Relaxed structures: Sb2SSeTe

In a sheet of Sb2SSeTe, one Sb atom in 18 (site 4 of 6) was replaced by Ge, Sn or Pb. All runs used one cell of 45 atoms, in which the atoms and the in-plane lattice relaxed.

A sheet of Sb2SSeTe, relaxed in r2SCAN (doubtful: the cell's symmetry or starting geometry may have kept it from a lower structure):
45
Lattice="-6.1337 10.5576 0 -6.1337 -10.5576 0 0 0 20.3705" pbc="T T F"
Te -6.134 -8.289 6.492
Te -8.178 2.268 6.492
Te -4.089 2.268 6.492
Te -8.178 -4.845 6.781
Te -4.089 -4.845 6.781
Te -6.134 5.712 6.781
S -10.223 -1.164 7.083
S -6.134 -1.164 7.083
S -2.045 -1.164 7.083
Sb -10.223 1.078 8.211
Sb -6.134 1.078 8.211
Sb -2.045 1.078 8.211
Sb -8.178 -2.36 8.523
Sb -4.089 -2.36 8.523
Sb -6.134 8.198 8.523
Sb -6.134 -5.97 8.567
Sb -8.178 4.588 8.567
Sb -4.089 4.588 8.567
Se -6.134 -3.543 10.221
Se -8.178 7.015 10.221
Se -4.089 7.015 10.221
Te -6.134 -10.548 10.412
Te -8.178 0.01 10.412
Te -4.089 0.01 10.412
S -8.178 -7.027 10.505
S -4.089 -7.027 10.505
S -6.134 3.531 10.505
Sb -6.134 -8.048 12.156
Sb -8.178 2.51 12.156
Sb -4.089 2.51 12.156
Sb -8.178 -4.589 12.333
Sb -4.089 -4.589 12.333
Sb -6.134 5.968 12.333
Sb -10.223 -1.147 12.421
Sb -6.134 -1.147 12.421
Sb -2.045 -1.147 12.421
S -8.178 -2.414 13.726
S -4.089 -2.414 13.726
Se -10.223 1.215 13.727
Se -6.134 1.215 13.727
Se -2.045 1.215 13.727
S -6.134 8.144 13.726
Se -6.134 -5.696 13.813
Se -8.178 4.862 13.813
Se -4.089 4.862 13.813

A sheet of Sb2SSeTe, relaxed in PBEsol:
45
Lattice="-6.0563 10.4799 0 -6.0563 -10.4799 0 0 0 20.3705" pbc="T T F"
Te -6.056 -8.154 6.608
Te -8.075 2.326 6.608
Te -4.038 2.326 6.608
Te -8.075 -4.772 6.779
Te -4.038 -4.772 6.779
Te -6.056 5.708 6.779
S -10.094 -1.117 7.128
S -6.056 -1.117 7.128
S -2.019 -1.117 7.128
Sb -10.094 1.138 8.367
Sb -6.056 1.138 8.367
Sb -2.019 1.138 8.367
Sb -8.075 -2.32 8.486
Sb -4.038 -2.32 8.486
Sb -6.056 8.16 8.486
Sb -6.056 -5.911 8.61
Sb -8.075 4.569 8.61
Sb -4.038 4.569 8.61
Se -10.094 -3.459 10.309
Se -6.056 -3.459 10.309
Se -2.019 -3.459 10.309
S -4.038 -6.988 10.372
Te -8.075 -0.009 10.431
Te -4.038 -0.009 10.431
S -6.056 3.492 10.372
S -2.019 3.492 10.372
Te -6.056 10.471 10.431
Sb -6.056 -8.013 12.187
Sb -8.075 -4.637 12.216
Sb -4.038 -4.637 12.216
Sb -8.075 2.467 12.187
Sb -4.038 2.467 12.187
Sb -6.056 5.843 12.216
Sb -10.094 -1.244 12.36
Sb -6.056 -1.244 12.36
Sb -2.019 -1.244 12.36
S -8.075 -2.482 13.65
S -4.038 -2.482 13.65
S -6.056 7.998 13.65
Se -10.094 1.262 13.691
Se -6.056 1.262 13.691
Se -2.019 1.262 13.691
Se -6.056 -5.695 13.777
Se -8.075 4.784 13.777
Se -4.038 4.784 13.777

A sheet of Sb2SSeTe, relaxed in HSE06 (doubtful: the cell's symmetry or starting geometry may have kept it from a lower structure):
45
Lattice="-6.1057 10.5238 0 -6.1057 -10.5238 0 0 0 20.3705" pbc="T T F"
Te -6.106 -8.253 6.515
Te -8.141 2.271 6.515
Te -4.07 2.271 6.515
Te -8.141 -4.844 6.797
Te -4.07 -4.844 6.797
Te -6.106 5.68 6.797
S -10.176 -1.147 7.103
S -6.106 -1.147 7.103
S -2.035 -1.147 7.103
Sb -10.176 1.087 8.218
Sb -6.106 1.087 8.218
Sb -2.035 1.087 8.218
Sb -8.141 -2.343 8.527
Sb -4.07 -2.343 8.527
Sb -6.106 8.181 8.527
Sb -6.106 -5.942 8.576
Sb -8.141 4.581 8.576
Sb -4.07 4.581 8.576
Se -6.106 -3.527 10.206
Se -8.141 6.997 10.206
Se -4.07 6.997 10.206
Te -6.106 -10.521 10.415
Te -8.141 0.002 10.415
Te -4.07 0.002 10.415
S -10.176 3.495 10.509
S -6.106 3.495 10.509
S -2.035 3.495 10.509
Sb -6.106 -8.021 12.138
Sb -8.141 2.502 12.138
Sb -4.07 2.502 12.138
Sb -8.141 -4.563 12.34
Sb -4.07 -4.563 12.34
Sb -6.106 5.961 12.34
Sb -10.176 -1.144 12.41
Sb -6.106 -1.144 12.41
Sb -2.035 -1.144 12.41
S -8.141 -2.413 13.716
S -4.07 -2.413 13.716
Se -10.176 1.194 13.705
Se -6.106 1.194 13.705
Se -2.035 1.194 13.705
S -6.106 8.111 13.716
Se -6.106 -5.677 13.797
Se -8.141 4.847 13.797
Se -4.07 4.847 13.797

Ge substituting for Sb (site 4 of 6) in a sheet of Sb2SSeTe, 1 in 18, relaxed in r2SCAN (doubtful: the cells may differ in a second way, such as a distortion that only some of them made, so their differences needn't come from the stated change):
45
Lattice="-6.0887 10.6557 0 -6.0887 -10.6557 0 0 0 20.3705" pbc="T T F"
Te -8.139 2.237 6.428
Te -4.038 2.237 6.428
Te -6.089 -8.299 6.487
Te -6.089 5.816 6.624
Te -8.065 -4.853 6.7
Te -4.112 -4.853 6.7
S -6.089 -1.157 7.05
S -10.254 -1.115 7.027
S -1.923 -1.115 7.027
Sb -6.089 1.076 8.141
Sb -10.184 1.054 8.206
Sb -1.993 1.054 8.206
Ge -6.089 -6.042 8.268
Sb -8.148 4.742 8.395
Sb -4.029 4.742 8.395
Sb -6.089 8.375 8.39
Sb -8.037 -2.433 8.558
Sb -4.141 -2.433 8.558
Se -10.065 -3.646 10.139
Se -2.113 -3.646 10.139
Se -6.089 -3.536 10.138
Te -6.089 10.604 10.328
Te -8.131 0.041 10.388
Te -4.046 0.041 10.388
S -10.049 3.695 10.623
S -2.128 3.695 10.623
S -6.089 3.495 10.672
Sb -8.146 -4.969 12.083
Sb -4.031 -4.969 12.083
Sb -7.979 2.521 12.165
Sb -4.198 2.521 12.165
Sb -6.089 -8.381 12.408
Sb -6.089 6.142 12.408
Sb -9.983 -1.175 12.6
Sb -2.195 -1.175 12.6
Sb -6.089 -1.122 12.674
Se -6.089 -6.02 13.74
Se -8.094 4.922 13.766
Se -4.083 4.922 13.766
Se -10.212 1.136 13.881
Se -1.965 1.136 13.881
Se -6.089 1.301 13.852
S -6.089 8.194 13.859
S -8.063 -2.053 13.978
S -4.115 -2.053 13.978

Ge substituting for Sb (site 4 of 6) in a sheet of Sb2SSeTe, 1 in 18, relaxed in PBEsol:
45
Lattice="-6.0182 10.426 0 -6.0182 -10.426 0 0 0 20.3705" pbc="T T F"
Te -8.032 2.32 6.59
Te -4.005 2.32 6.59
Te -6.018 -8.005 6.66
Te -7.945 -4.79 6.825
Te -4.091 -4.79 6.825
Te -6.018 5.661 6.772
S -10.047 -1.1 7.104
S -6.018 -1.118 7.105
S -1.989 -1.1 7.104
Sb -10.051 1.143 8.351
Sb -6.018 1.118 8.351
Sb -1.986 1.143 8.351
Sb -6.018 8.126 8.432
Sb -8.008 -2.349 8.475
Sb -4.028 -2.349 8.475
Ge -6.018 -5.876 8.628
Sb -8.065 4.561 8.609
Sb -3.972 4.561 8.609
Se -10.022 -3.452 10.284
Se -6.018 -3.463 10.278
Se -2.015 -3.452 10.284
S -8.013 -6.937 10.412
S -4.023 -6.937 10.412
Te -8.03 0.002 10.41
Te -4.006 0.002 10.41
S -6.018 3.48 10.44
Te -6.018 10.418 10.412
Sb -6.018 -7.973 12.159
Sb -8.023 -4.619 12.187
Sb -4.014 -4.619 12.187
Sb -8.023 2.442 12.167
Sb -4.014 2.442 12.167
Sb -6.018 5.809 12.214
Sb -10.025 -1.225 12.405
Sb -6.018 -1.235 12.359
Sb -2.012 -1.225 12.405
S -8.023 -2.446 13.673
S -4.013 -2.446 13.673
Se -10.042 1.215 13.709
Se -6.018 1.213 13.698
Se -1.995 1.215 13.709
S -6.018 7.992 13.689
Se -6.018 -5.663 13.769
Se -8.026 4.782 13.773
Se -4.011 4.782 13.773

Ge substituting for Sb (site 4 of 6) in a sheet of Sb2SSeTe, 1 in 18, relaxed in HSE06 (doubtful: the cells may differ in a second way, such as a distortion that only some of them made, so their differences needn't come from the stated change):
45
Lattice="-6.0645 10.6776 0 -6.0645 -10.6776 0 0 0 20.3705" pbc="T T F"
Te -8.114 2.235 6.456
Te -4.015 2.235 6.456
Te -6.065 -8.277 6.551
Te -6.065 5.812 6.627
Te -8.025 -4.866 6.736
Te -4.104 -4.866 6.736
S -10.239 -1.083 7.026
S -1.89 -1.083 7.026
S -6.065 -1.159 7.053
Sb -6.065 1.079 8.123
Sb -10.143 1.066 8.216
Sb -1.986 1.066 8.216
Ge -6.065 -6.031 8.351
Sb -8.101 4.79 8.407
Sb -4.028 4.79 8.407
Sb -6.065 8.445 8.362
Sb -7.991 -2.44 8.551
Sb -4.138 -2.44 8.551
Se -9.999 -3.665 10.133
Se -2.13 -3.665 10.133
Se -6.065 -3.512 10.117
Te -6.065 10.589 10.316
Te -8.102 0.032 10.39
Te -4.027 0.032 10.39
S -10.007 3.702 10.612
S -2.122 3.702 10.612
S -6.065 3.466 10.657
Sb -8.128 -5.023 12.073
Sb -4.001 -5.023 12.073
Sb -7.934 2.512 12.139
Sb -4.195 2.512 12.139
Sb -6.065 -8.436 12.42
Sb -6.065 6.173 12.398
Sb -9.916 -1.173 12.587
Sb -2.213 -1.173 12.587
Sb -6.065 -1.103 12.699
Se -6.065 -6.115 13.721
Se -8.053 4.915 13.732
Se -4.076 4.915 13.732
Se -6.065 1.325 13.833
S -6.065 8.186 13.829
Se -10.177 1.112 13.87
Se -1.952 1.112 13.87
S -8.013 -1.998 14
S -4.116 -1.998 14

Sn substituting for Sb (site 4 of 6) in a sheet of Sb2SSeTe, 1 in 18, relaxed in r2SCAN (doubtful: the cells may differ in a second way, such as a distortion that only some of them made, so their differences needn't come from the stated change):
45
Lattice="-6.1845 10.696 0 -6.1845 -10.696 0 0 0 20.3705" pbc="T T F"
Te -6.185 -8.5 6.513
Te -8.28 2.324 6.538
Te -4.089 2.324 6.538
Te -8.291 -4.781 6.716
Te -4.078 -4.781 6.716
Te -6.185 5.831 6.703
S -10.098 -1.183 7.06
S -2.271 -1.183 7.06
S -6.185 -1.065 7.098
Sb -10.251 1.097 8.265
Sb -6.185 1.11 8.264
Sb -2.118 1.097 8.265
Sb -8.4 4.668 8.432
Sb -3.969 4.668 8.432
Sn -6.185 -6.258 8.485
Sb -8.332 -2.276 8.459
Sb -4.037 -2.276 8.459
Sb -6.185 8.076 8.54
S -8.121 -7.141 10.017
S -4.248 -7.141 10.017
Se -8.213 7.158 10.174
Se -4.156 7.158 10.174
Te -8.228 0.065 10.462
Te -4.141 0.065 10.462
Te -6.185 10.623 10.477
Se -6.185 -3.533 10.561
S -6.185 3.591 10.738
Sb -6.185 -8.326 12.342
Sb -8.195 -4.758 12.339
Sb -4.174 -4.758 12.339
Sb -8.033 2.667 12.28
Sb -4.336 2.667 12.28
Sb -6.185 -1.566 12.355
Sb -10.38 -1.089 12.377
Sb -1.989 -1.089 12.377
Sb -6.185 6.151 12.432
S -8.111 -2.707 13.69
S -4.258 -2.707 13.69
S -6.185 8.366 13.747
Se -6.185 -5.917 13.846
Se -10.445 1.197 13.801
Se -1.924 1.197 13.801
Se -6.185 1.61 13.824
Se -8.156 5.012 13.884
Se -4.213 5.012 13.884

Sn substituting for Sb (site 4 of 6) in a sheet of Sb2SSeTe, 1 in 18, relaxed in PBEsol:
45
Lattice="-6.052 10.465 0 -6.052 -10.465 0 0 0 20.3705" pbc="T T F"
Te -6.052 -8.135 6.628
Te -8.072 2.314 6.591
Te -4.032 2.314 6.591
Te -8.095 -4.747 6.783
Te -4.009 -4.747 6.783
Te -6.052 5.676 6.781
S -10.077 -1.132 7.118
S -6.052 -1.113 7.115
S -2.027 -1.132 7.118
Sb -10.091 1.128 8.344
Sb -2.013 1.128 8.344
Sb -6.052 1.132 8.357
Sb -8.08 -2.321 8.467
Sb -4.024 -2.321 8.467
Sb -6.052 8.128 8.494
Sb -8.086 4.565 8.587
Sb -4.018 4.565 8.587
Sn -6.052 -5.902 8.689
Se -10.088 -3.463 10.295
Se -2.015 -3.463 10.295
Se -6.052 -3.435 10.344
S -8.021 -6.979 10.378
S -4.083 -6.979 10.378
Te -8.071 0 10.422
Te -4.033 0 10.422
S -6.052 3.494 10.406
Te -6.052 10.45 10.429
Sb -6.052 -8.005 12.179
Sb -8.058 -4.629 12.207
Sb -4.046 -4.629 12.207
Sb -8.043 2.459 12.205
Sb -4.061 2.459 12.205
Sb -6.052 5.833 12.201
Sb -6.052 -1.254 12.367
Sb -10.085 -1.222 12.368
Sb -2.019 -1.222 12.368
S -6.052 8.011 13.644
S -8.044 -2.482 13.652
S -4.06 -2.482 13.652
Se -10.078 1.247 13.701
Se -2.026 1.247 13.701
Se -6.052 1.302 13.729
Se -6.052 -5.695 13.773
Se -8.074 4.784 13.771
Se -4.03 4.784 13.771

Sn substituting for Sb (site 4 of 6) in a sheet of Sb2SSeTe, 1 in 18, relaxed in HSE06 (doubtful: the cells may differ in a second way, such as a distortion that only some of them made, so their differences needn't come from the stated change):
45
Lattice="-6.18 10.7049 0 -6.18 -10.7049 0 0 0 20.3705" pbc="T T F"
Te -6.18 -8.562 6.506
Te -8.27 2.342 6.587
Te -4.09 2.342 6.587
Te -8.294 -4.784 6.737
Te -4.066 -4.784 6.737
Te -6.18 5.792 6.741
S -10.033 -1.163 7.045
S -2.327 -1.163 7.045
S -6.18 -1.039 7.136
Sb -10.228 1.072 8.248
Sb -2.132 1.072 8.248
Sb -6.18 1.117 8.303
Sn -6.18 -6.308 8.436
Sb -8.32 -2.249 8.465
Sb -4.04 -2.249 8.465
Sb -8.432 4.659 8.46
Sb -3.928 4.659 8.46
Sb -6.18 8.007 8.545
S -8.103 -7.133 9.988
S -4.257 -7.133 9.988
Se -8.197 7.19 10.157
Se -4.163 7.19 10.157
Te -8.224 0.065 10.47
Te -4.136 0.065 10.47
Te -6.18 10.612 10.486
Se -6.18 -3.529 10.588
S -6.18 3.595 10.742
Sb -6.18 -8.346 12.335
Sb -8.171 -4.777 12.331
Sb -4.189 -4.777 12.331
Sb -8.01 2.711 12.277
Sb -4.35 2.711 12.277
Sb -6.18 -1.626 12.397
Sb -10.389 -1.059 12.359
Sb -1.971 -1.059 12.359
Sb -6.18 6.195 12.423
S -8.084 -2.757 13.696
S -4.276 -2.757 13.696
S -6.18 8.377 13.726
Se -6.18 -5.947 13.821
Se -10.463 1.2 13.783
Se -1.896 1.2 13.783
Se -6.18 1.666 13.822
Se -8.139 5.032 13.851
Se -4.22 5.032 13.851

Pb substituting for Sb (site 4 of 6) in a sheet of Sb2SSeTe, 1 in 18, relaxed in r2SCAN (doubtful: the cells may differ in a second way, such as a distortion that only some of them made, so their differences needn't come from the stated change):
45
Lattice="-6.1341 10.6622 0 -6.1341 -10.6622 0 0 0 20.3705" pbc="T T F"
Te -6.134 -8.687 6.336
Te -8.184 2.291 6.391
Te -4.084 2.291 6.391
Te -8.245 -4.74 6.603
Te -4.023 -4.74 6.603
Te -6.134 5.813 6.566
S -9.992 -1.17 7.02
S -2.277 -1.17 7.02
S -6.134 -1.101 7.07
Sb -10.225 1.021 8.141
Sb -2.044 1.021 8.141
Sb -6.134 1.076 8.236
Sb -8.203 4.683 8.206
Sb -4.066 4.683 8.206
Pb -6.134 -6.077 8.536
Sb -8.229 -2.329 8.47
Sb -4.039 -2.329 8.47
Sb -6.134 8.155 8.599
Se -8.123 7.089 10.061
Se -4.145 7.089 10.061
Te -6.134 10.651 10.296
Se -6.134 -3.684 10.399
Te -8.193 0.069 10.381
Te -4.075 0.069 10.381
S -8.274 -6.92 10.651
S -3.994 -6.92 10.651
S -6.134 3.5 10.75
Sb -8.088 -4.915 12.089
Sb -4.18 -4.915 12.089
Sb -8.01 2.605 12.254
Sb -4.258 2.605 12.254
Sb -6.134 -8.465 12.394
Sb -6.134 6.089 12.524
Sb -10.061 -1.192 12.599
Sb -2.207 -1.192 12.599
Sb -6.134 -1.087 12.628
Se -6.134 -5.862 13.729
S -8.111 -2.044 13.934
S -4.157 -2.044 13.934
Se -10.321 1.1 13.885
Se -1.948 1.1 13.885
Se -6.134 1.323 13.885
Se -8.095 4.855 13.855
Se -4.173 4.855 13.855
S -6.134 8.212 13.884

Pb substituting for Sb (site 4 of 6) in a sheet of Sb2SSeTe, 1 in 18, relaxed in PBEsol:
45
Lattice="-6.0444 10.4377 0 -6.0444 -10.4377 0 0 0 20.3705" pbc="T T F"
Te -6.044 -8.326 6.416
Te -8.043 2.326 6.579
Te -4.046 2.326 6.579
Te -8.185 -4.675 6.698
Te -3.904 -4.675 6.698
Te -6.044 5.636 6.817
S -10.026 -1.154 7.099
S -2.062 -1.154 7.099
S -6.044 -1.11 7.114
Sb -10.101 1.09 8.252
Sb -1.988 1.09 8.252
Sb -6.044 1.12 8.395
Sb -8.049 -2.34 8.461
Sb -4.039 -2.34 8.461
Sb -6.044 8.096 8.52
Pb -6.044 -5.943 8.562
Sb -8.081 4.561 8.597
Sb -4.008 4.561 8.597
Se -10.082 -3.453 10.272
Se -2.007 -3.453 10.272
Se -6.044 -3.438 10.345
Te -6.044 -10.404 10.386
Te -8.086 0.026 10.406
Te -4.003 0.026 10.406
S -6.044 3.475 10.436
S -10.041 3.513 10.556
S -2.048 3.513 10.556
Sb -6.044 -7.99 12.212
Sb -8.054 -4.627 12.178
Sb -4.035 -4.627 12.178
Sb -8.044 2.445 12.219
Sb -4.045 2.445 12.219
Sb -6.044 5.82 12.246
Sb -10.06 -1.215 12.412
Sb -6.044 -1.186 12.38
Sb -2.028 -1.215 12.412
S -8.079 -2.377 13.669
S -4.01 -2.377 13.669
Se -10.071 1.201 13.74
Se -2.018 1.201 13.74
S -6.044 8.002 13.695
Se -6.044 -5.633 13.77
Se -6.044 1.208 13.763
Se -8.054 4.796 13.789
Se -4.034 4.796 13.789

Pb substituting for Sb (site 4 of 6) in a sheet of Sb2SSeTe, 1 in 18, relaxed in HSE06 (doubtful: the cells may differ in a second way, such as a distortion that only some of them made, so their differences needn't come from the stated change):
45
Lattice="-6.1136 10.6842 0 -6.1136 -10.6842 0 0 0 20.3705" pbc="T T F"
Te -6.114 -8.721 6.385
Te -8.166 2.31 6.434
Te -4.062 2.31 6.434
Te -8.238 -4.743 6.612
Te -3.989 -4.743 6.612
Te -6.114 5.799 6.58
S -9.928 -1.152 7.024
S -2.299 -1.152 7.024
S -6.114 -1.074 7.081
Sb -10.186 1.007 8.169
Sb -2.042 1.007 8.169
Sb -6.114 1.092 8.23
Sb -8.176 4.701 8.217
Sb -4.052 4.701 8.217
Pb -6.114 -6.065 8.521
Sb -8.206 -2.309 8.465
Sb -4.021 -2.309 8.465
Sb -6.114 8.138 8.595
Se -8.089 7.122 10.033
Se -4.138 7.122 10.033
Te -6.114 10.635 10.289
Se -6.114 -3.714 10.423
Te -8.168 0.061 10.376
Te -4.059 0.061 10.376
S -8.254 -6.924 10.636
S -3.973 -6.924 10.636
S -6.114 3.485 10.753
Sb -8.035 -4.949 12.068
Sb -4.192 -4.949 12.068
Sb -7.973 2.628 12.261
Sb -4.255 2.628 12.261
Sb -6.114 -8.534 12.365
Sb -6.114 6.1 12.523
Sb -10.003 -1.197 12.585
Sb -2.224 -1.197 12.585
Sb -6.114 -1.051 12.659
Se -6.114 -5.912 13.693
Se -8.047 4.835 13.841
Se -4.18 4.835 13.841
Se -10.306 1.072 13.861
Se -1.922 1.072 13.861
Se -6.114 1.349 13.883
S -6.114 8.209 13.85
S -8.065 -1.988 13.96
S -4.162 -1.988 13.96
